Relaxed structures: Rh2Pt

Films of Rh2Pt with (0001) faces were cut to different thicknesses. Each has the bulk's composition, and bare surfaces. Indices refer to the conventional cell of the ordered crystal (P-3m1). On the cubic axes of the simpler crystal in which Rh and Pt aren't told apart, (0001) is of the type {111}. The in-plane lattice was held at the bulk's, and all atoms relaxed.

Rh2Pt (P-3m1), relaxed in r2SCAN (our DFT code):
{"group": "P-3m1", "cell": {"a": 2.723, "c": 6.663}, "sites": [["Pt", "1a", 0, 0, 0], ["Rh", "2d", "1/3", "2/3", 0.3404]]}

Rh2Pt (P-3m1), relaxed in PBEsol (our DFT code):
{"group": "P-3m1", "cell": {"a": 2.708, "c": 6.625}, "sites": [["Pt", "1a", 0, 0, 0], ["Rh", "2d", "1/3", "2/3", 0.3398]]}

Rh2Pt (P-3m1), relaxed in optB86b-vdW (VASP):
{"group": "P-3m1", "cell": {"a": 2.727, "c": 6.667}, "sites": [["Pt", "1a", 0, 0, 0], ["Rh", "2d", "1/3", "2/3", 0.3402]]}

Rh2Pt (P-3m1), relaxed in TM (VASP):
{"group": "P-3m1", "cell": {"a": 2.718, "c": 6.651}, "sites": [["Pt", "1a", 0, 0, 0], ["Rh", "2d", "1/3", "2/3", 0.3389]]}

Rh2Pt (P-3m1), relaxed in r2SCAN+SOC (our DFT code):
{"group": "P-3m1", "cell": {"a": 2.723, "c": 6.664}, "sites": [["Pt", "1a", 0, 0, 0], ["Rh", "2d", "1/3", "2/3", 0.3398]]}

The (0001) surface of Rh2Pt (P-3m1), 6.6 Å film, relaxed in r2SCAN (our DFT code):
3
Lattice="2.7229 0 0 -1.3615 2.3581 0 0 0 17.5025" pbc="T T F"
Rh 1.361 0.786 6.559
Pt 0 0 8.751
Rh 0 1.572 10.944

The (0001) surface of Rh2Pt (P-3m1), 6.6 Å film, relaxed in PBEsol (our DFT code):
3
Lattice="2.7083 0 0 -1.3542 2.3455 0 0 0 17.5025" pbc="T T F"
Rh 1.354 0.782 6.571
Pt 0 0 8.751
Rh 0 1.564 10.931

The (0001) surface of Rh2Pt (P-3m1), 6.6 Å film, relaxed in optB86b-vdW (VASP):
3
Lattice="2.7269 0 0 -1.3635 2.3616 0 0 0 17.5025" pbc="T T F"
Rh 1.363 0.787 6.553
Pt 0 0 8.751
Rh 0 1.574 10.949

The (0001) surface of Rh2Pt (P-3m1), 6.6 Å film, relaxed in TM (VASP):
3
Lattice="2.7176 0 0 -1.3588 2.3535 0 0 0 17.5025" pbc="T T F"
Rh 1.359 0.785 6.563
Pt 0 0 8.751
Rh 0 1.569 10.939

The (0001) surface of Rh2Pt (P-3m1), 6.6 Å film, relaxed in r2SCAN+SOC (our DFT code):
3
Lattice="2.723 0 0 -1.3615 2.3582 0 0 0 17.5025" pbc="T T F"
Rh 1.361 0.786 6.559
Pt 0 0 8.751
Rh 0 1.572 10.943

The (0001) surface of Rh2Pt (P-3m1), 13.2 Å film, relaxed in r2SCAN (our DFT code):
6
Lattice="2.7229 0 0 -1.3615 2.3581 0 0 0 24.1272" pbc="T T F"
Rh 1.361 0.786 6.536
Pt 0 0 8.752
Rh 0 1.572 10.991
Rh 1.361 0.786 13.136
Pt 0 0 15.376
Rh 0 1.572 17.591

The (0001) surface of Rh2Pt (P-3m1), 13.2 Å film, relaxed in PBEsol (our DFT code):
6
Lattice="2.7083 0 0 -1.3542 2.3455 0 0 0 24.1272" pbc="T T F"
Rh 1.354 0.782 6.568
Pt 0 0 8.768
Rh 0 1.564 10.995
Rh 1.354 0.782 13.133
Pt 0 0 15.359
Rh 0 1.564 17.559

The (0001) surface of Rh2Pt (P-3m1), 13.2 Å film, relaxed in optB86b-vdW (VASP):
6
Lattice="2.7269 0 0 -1.3635 2.3616 0 0 0 24.1272" pbc="T T F"
Rh 1.363 0.787 6.529
Pt 0 0 8.748
Rh 0 1.574 10.99
Rh 1.363 0.787 13.137
Pt 0 0 15.379
Rh 0 1.574 17.598

The (0001) surface of Rh2Pt (P-3m1), 13.2 Å film, relaxed in TM (VASP):
6
Lattice="2.7176 0 0 -1.3588 2.3535 0 0 0 24.1272" pbc="T T F"
Rh 1.359 0.785 6.547
Pt 0 0 8.756
Rh 0 1.569 10.986
Rh 1.359 0.785 13.141
Pt 0 0 15.371
Rh 0 1.569 17.58

The (0001) surface of Rh2Pt (P-3m1), 13.2 Å film, relaxed in r2SCAN+SOC (our DFT code):
6
Lattice="2.723 0 0 -1.3615 2.3582 0 0 0 24.1272" pbc="T T F"
Rh 1.361 0.786 6.538
Pt 0 0 8.75
Rh 0 1.572 10.988
Rh 1.361 0.786 13.139
Pt 0 0 15.377
Rh 0 1.572 17.589

The (0001) surface of Rh2Pt (P-3m1), 19.9 Å film, relaxed in r2SCAN (our DFT code):
9
Lattice="2.7229 0 0 -1.3615 2.3581 0 0 0 30.7518" pbc="T T F"
Rh 1.361 0.786 6.518
Pt 0 0 8.73
Rh 0 1.572 10.968
Rh 1.361 0.786 13.106
Pt 0 0 15.376
Rh 0 1.572 17.646
Rh 1.361 0.786 19.784
Pt 0 0 22.021
Rh 0 1.572 24.234

The (0001) surface of Rh2Pt (P-3m1), 19.9 Å film, relaxed in PBEsol (our DFT code):
9
Lattice="2.7083 0 0 -1.3542 2.3455 0 0 0 30.7518" pbc="T T F"
Rh 1.354 0.782 6.568
Pt 0 0 8.766
Rh 0 1.564 10.991
Rh 1.354 0.782 13.123
Pt 0 0 15.376
Rh 0 1.564 17.629
Rh 1.354 0.782 19.761
Pt 0 0 21.986
Rh 0 1.564 24.184

The (0001) surface of Rh2Pt (P-3m1), 19.9 Å film, relaxed in optB86b-vdW (VASP):
9
Lattice="2.7269 0 0 -1.3635 2.3616 0 0 0 30.7518" pbc="T T F"
Rh 1.363 0.787 6.509
Pt 0 0 8.725
Rh 0 1.574 10.966
Rh 1.363 0.787 13.107
Pt 0 0 15.376
Rh 0 1.574 17.645
Rh 1.363 0.787 19.786
Pt 0 0 22.027
Rh 0 1.574 24.243

The (0001) surface of Rh2Pt (P-3m1), 19.9 Å film, relaxed in TM (VASP):
9
Lattice="2.7176 0 0 -1.3588 2.3535 0 0 0 30.7518" pbc="T T F"
Rh 1.359 0.785 6.528
Pt 0 0 8.734
Rh 0 1.569 10.965
Rh 1.359 0.785 13.118
Pt 0 0 15.376
Rh 0 1.569 17.634
Rh 1.359 0.785 19.787
Pt 0 0 22.018
Rh 0 1.569 24.224

The (0001) surface of Rh2Pt (P-3m1), 19.9 Å film, relaxed in r2SCAN+SOC (our DFT code):
9
Lattice="2.723 0 0 -1.3615 2.3582 0 0 0 30.7518" pbc="T T F"
Rh 1.361 0.786 6.521
Pt 0 0 8.731
Rh 0 1.572 10.967
Rh 1.361 0.786 13.111
Pt 0 0 15.376
Rh 0 1.572 17.641
Rh 1.361 0.786 19.785
Pt 0 0 22.021
Rh 0 1.572 24.231
